Relaxed structures: SrAuIn

Biaxial strain was applied to SrAuIn in the (001) plane. Positive strain is tensile. The atoms and the rest of the lattice relaxed, so that the only stress is the imposed one.

SrAuIn (Pnma), relaxed in r2SCAN:
{"group": "Pnma", "cell": {"a": 7.726, "b": 4.81, "c": 8.494}, "sites": [["Au", "4c", 0.2158, 0.75, 0.6137], ["In", "4c", 0.1574, 0.25, 0.4327], ["Sr", "4c", 0.0246, 0.25, 0.8153]]}

SrAuIn (Pnma), relaxed in HSE06:
{"group": "Pnma", "cell": {"a": 7.741, "b": 4.819, "c": 8.559}, "sites": [["Au", "4c", 0.2172, 0.75, 0.6179], ["In", "4c", 0.1543, 0.25, 0.4354], ["Sr", "4c", 0.0265, 0.25, 0.817]]}

SrAuIn (Pnma), +0.75% biaxial strain in the (001) plane, relaxed in r2SCAN:
{"group": "Pnma", "cell": {"a": 7.784, "b": 4.847, "c": 8.411}, "sites": [["Au", "4c", 0.213, 0.75, 0.6104], ["In", "4c", 0.1597, 0.25, 0.4303], ["Sr", "4c", 0.0228, 0.25, 0.814]]}

SrAuIn (Pnma), +0.75% biaxial strain in the (001) plane, relaxed in PBEsol:
{"group": "Pnma", "cell": {"a": 7.698, "b": 4.791, "c": 8.34}, "sites": [["Au", "4c", 0.214, 0.75, 0.6116], ["In", "4c", 0.1588, 0.25, 0.431], ["Sr", "4c", 0.0226, 0.25, 0.8148]]}

SrAuIn (Pnma), +0.75% biaxial strain in the (001) plane, relaxed in HSE06:
{"group": "Pnma", "cell": {"a": 7.799, "b": 4.855, "c": 8.482}, "sites": [["Au", "4c", 0.2146, 0.75, 0.6146], ["In", "4c", 0.1565, 0.25, 0.4331], ["Sr", "4c", 0.0246, 0.25, 0.8157]]}

SrAuIn (Pnma), +1.5% biaxial strain in the (001) plane, relaxed in r2SCAN:
{"group": "Pnma", "cell": {"a": 7.842, "b": 4.883, "c": 8.33}, "sites": [["Au", "4c", 0.2101, 0.75, 0.607], ["In", "4c", 0.1618, 0.25, 0.4279], ["Sr", "4c", 0.0212, 0.25, 0.8128]]}

SrAuIn (Pnma), +1.5% biaxial strain in the (001) plane, relaxed in PBEsol:
{"group": "Pnma", "cell": {"a": 7.755, "b": 4.827, "c": 8.261}, "sites": [["Au", "4c", 0.211, 0.75, 0.6083], ["In", "4c", 0.1609, 0.25, 0.4287], ["Sr", "4c", 0.021, 0.25, 0.8137]]}

SrAuIn (Pnma), +1.5% biaxial strain in the (001) plane, relaxed in HSE06:
{"group": "Pnma", "cell": {"a": 7.857, "b": 4.891, "c": 8.401}, "sites": [["Au", "4c", 0.2119, 0.75, 0.6112], ["In", "4c", 0.1587, 0.25, 0.4308], ["Sr", "4c", 0.0228, 0.25, 0.8144]]}

SrAuIn (Pnma), +2.25% biaxial strain in the (001) plane, relaxed in r2SCAN:
{"group": "Pnma", "cell": {"a": 7.9, "b": 4.919, "c": 8.251}, "sites": [["Au", "4c", 0.2072, 0.75, 0.6035], ["In", "4c", 0.164, 0.25, 0.4255], ["Sr", "4c", 0.0199, 0.25, 0.8115]]}

SrAuIn (Pnma), +2.25% biaxial strain in the (001) plane, relaxed in PBEsol:
{"group": "Pnma", "cell": {"a": 7.813, "b": 4.862, "c": 8.183}, "sites": [["Au", "4c", 0.208, 0.75, 0.6049], ["In", "4c", 0.163, 0.25, 0.4264], ["Sr", "4c", 0.0198, 0.25, 0.8127]]}

SrAuIn (Pnma), +2.25% biaxial strain in the (001) plane, relaxed in HSE06:
{"group": "Pnma", "cell": {"a": 7.915, "b": 4.927, "c": 8.322}, "sites": [["Au", "4c", 0.2092, 0.75, 0.6078], ["In", "4c", 0.1608, 0.25, 0.4284], ["Sr", "4c", 0.0212, 0.25, 0.8133]]}

SrAuIn (Pnma), +2.25% biaxial strain in the (001) plane, other dimensions held, relaxed in r2SCAN:
{"group": "Pnma", "cell": {"a": 7.9, "b": 4.919, "c": 8.495}, "sites": [["Au", "4c", 0.2104, 0.75, 0.6081], ["In", "4c", 0.161, 0.25, 0.4287], ["Sr", "4c", 0.0231, 0.25, 0.8124]]}

SrAuIn (Pnma), +2.25% biaxial strain in the (001) plane, other dimensions held, relaxed in PBEsol:
{"group": "Pnma", "cell": {"a": 7.813, "b": 4.862, "c": 8.421}, "sites": [["Au", "4c", 0.2113, 0.75, 0.6095], ["In", "4c", 0.1601, 0.25, 0.4294], ["Sr", "4c", 0.0229, 0.25, 0.8134]]}

SrAuIn (Pnma), +2.25% biaxial strain in the (001) plane, other dimensions held, relaxed in HSE06:
{"group": "Pnma", "cell": {"a": 7.915, "b": 4.927, "c": 8.562}, "sites": [["Au", "4c", 0.212, 0.75, 0.6122], ["In", "4c", 0.1578, 0.25, 0.4315], ["Sr", "4c", 0.0245, 0.25, 0.8141]]}
